Relaxed structures: ZrTiS6

Biaxial strain was applied to a sheet of ZrTiS6 in its plane. Positive strain is tensile. Only the atoms relaxed in the strained cells.

A sheet of ZrTiS6, relaxed in PBEsol (GPAW):
8
Lattice="3.4872 0 0 0 4.988 0 0 0 18.8373" pbc="T T F"
S 0 0.753 6.529
S 0 2.803 6.529
Ti 1.744 1.778 7.987
S 1.744 4.272 8.825
S 0 1.778 9.751
Zr 0 4.272 10.707
S 1.744 0.328 12.291
S 1.744 3.228 12.291

A sheet of ZrTiS6, +1.5% biaxial strain in its plane, relaxed in PBEsol (GPAW):
8
Lattice="3.5396 0 0 0 5.0628 0 0 0 18.8373" pbc="T T F"
S 0 0.78 6.558
S 0 2.829 6.558
Ti 1.77 1.804 8.004
S 1.77 4.336 8.827
S 0 1.804 9.755
Zr 0 4.336 10.69
S 1.77 0.316 12.259
S 1.77 3.293 12.259

A sheet of ZrTiS6, +3% biaxial strain in its plane, relaxed in PBEsol (GPAW):
8
Lattice="3.5919 0 0 0 5.1376 0 0 0 18.8373" pbc="T T F"
S 0 0.808 6.586
S 0 2.854 6.586
Ti 1.796 1.831 8.022
S 1.796 4.4 8.828
S 0 1.831 9.758
Zr 0 4.4 10.673
S 1.796 0.304 12.228
S 1.796 3.358 12.228

A sheet of ZrTiS6, +4.5% biaxial strain in its plane, relaxed in PBEsol (GPAW):
8
Lattice="3.6442 0 0 0 5.2124 0 0 0 18.8373" pbc="T T F"
S 0 0.835 6.614
S 0 2.88 6.614
Ti 1.822 1.858 8.039
S 1.822 4.464 8.83
S 0 1.858 9.761
Zr 0 4.464 10.656
S 1.822 0.292 12.198
S 1.822 3.423 12.198
